Trigonal MgCd4S3Se2 from first principles

MgCd4S3Se2 was modelled from PbCd4S3Se2 (R3m; itself made from CdS by substitution) by replacing Pb by Mg.

How was it computed?
r2SCAN: meta-GGA DFT (VASP), gave the structure
HSE06: hybrid DFT (VASP), at the r2SCAN geometry
PBEsol: plane-wave DFT (VASP), relaxed for itself

Computing times, on virtual CPUs of a shared AMD EPYC server
Method | k-points | One run
r2SCAN (VASP) | 6×6×6 | 3 min on 8 CPUs
PBEsol (VASP) | 6×6×6 | 3.3 min on 1 CPU
LAK (VASP) | 6×6×6 | 38 min on 2 CPUs
TASK (VASP) | 6×6×6 | 10 min on 2 CPUs
HSE06 (VASP) | 4×4×4 | 12 min on 16 CPUs
One run is the wall time to compute the 10-atom cell from scratch, at fixed geometry with those k-points, plus any analysis of its bands, orbitals and charges, which differs between methods.

The formation energy's elemental references include the S8 molecule.

Where are the atoms?
The crystal is trigonal, R3m (No. 160, hexagonal axes), with a = 4.204 Å, c = 51.459 Å. Its sites are S 3a (0, 0, 0.0515), 3a (0, 0, 0.4502), 3a (0, 0, 0.8490); Se 3a (0, 0, 1/4), 3a (0, 0, 0.6493); Cd 3a (0, 0, 0.0021), 3a (0, 0, 0.4007), 3a (0, 0, 0.7994), 3a (0, 0, 0.1983); Mg 3a (0, 0, 0.5994). Mg has 4 Se at 2.56 to 2.57 Å.

What is known of its stability?
At 0 K, the machine-learned potential PET-OMAD-S finds no imaginary vibration in a supercell of 40 atoms.

What does the calculation predict?
Property | Method and value
Band gap (eV) | r2SCAN gives 1.43, HSE06 gives 1.94, PBEsol gives 0.90
Formation energy (eV/atom) | r2SCAN gives −0.917, PBEsol gives −0.721
Volume per atom (Å³) | r2SCAN gives 26.26, PBEsol gives 25.72
Harmonic-mean electron mass (m_e) | r2SCAN gives 0.160, PBEsol gives 0.117
Harmonic-mean hole mass (m_e) | r2SCAN gives 0.45, PBEsol gives 0.35

In r2SCAN the gap is direct; the valence edge is mainly Se p; the conduction edge is mainly Cd s and S s. TASK in the program VASP disagrees on the band gap, giving 2.48 eV.